Computed properties of NiCu8Ga6 (R-3)

The starting structure is a calculated one from the Alexandria database (agm003697547).

How was it computed?
Our DFT code relaxed the cell in r2SCAN, with our DFT code's soft PAW datasets, plane waves to 500 eV, Gaussian smearing of 0.1 eV. That geometry also served for the hybrid HSE06 (our DFT code). A copy was also relaxed with PBEsol (our DFT code).

Computing times, on virtual CPUs of a shared Intel Xeon server
Method | k-points | One run
r2SCAN (our DFT code) | 6×6×6 | 3 min on 4 CPUs
r2SCAN (GPAW) | 6×6×6 | not given
PBEsol (our DFT code) | 6×6×6 | 2.5 min on 4 CPUs
r2SCAN (our DFT code, second run) | 6×6×6 | 4.2 min on 1 CPU
HSE06 (our DFT code) | 6×6×6 | 4.3 min on 12 CPUs
HSEsol (our DFT code) | 6×6×6 | 4.8 min on 12 CPUs
One run is the wall time to compute the 15-atom cell from scratch, at fixed geometry with those k-points, plus any analysis of its bands, orbitals and charges, which differs between methods.

The properties listed below are for a state with no moment on Ni. HSE06 tends to make a metal's bands too wide and its moments too large, so a GGA is often nearer to measurement. The density of states is a broadened average over interpolated bands, and can be 20% or more from the value at the Fermi level itself.

Where are the atoms?
The crystal is trigonal (R-3). Its primitive cell in extended XYZ format, in Å:
15
Lattice="3.4492 1.9914 4.9742 -3.4492 1.9914 4.9742 0 -3.9828 4.9742" pbc="T T T"
Ni 0 0 0
Cu 0 0 2.639
Cu 0 0 12.284
Cu -1.007 1.91 8.196
Cu 1.007 -1.91 6.727
Cu -1.15 -1.827 8.196
Cu 1.15 1.827 6.727
Cu 2.157 -0.083 8.196
Cu -2.157 0.083 6.727
Ga 2.374 -0.116 5.735
Ga -2.374 0.116 9.187
Ga -1.086 2.114 5.735
Ga 1.086 -2.114 9.187
Ga -1.287 -1.998 5.735
Ga 1.287 1.998 9.187

What is known of its stability?
At 0 K, PBEsol finds a vibration that is very soft or unstable.

What does the calculation predict?
Formation energy (eV/atom): r2SCAN gives −0.077, PBEsol gives −0.088
Volume per atom (Å³): r2SCAN gives 13.67, PBEsol gives 13.48
Bulk modulus (GPa): PBEsol gives 116
Density of states within 0.4 eV of E_F (states/eV per atom): r2SCAN gives 0.30, HSE06 gives 0.23, PBEsol gives 0.32
Highest phonon at Γ (cm⁻¹): PBEsol gives 253

It has no band gap in r2SCAN. It has none in HSE06 or HSEsol either.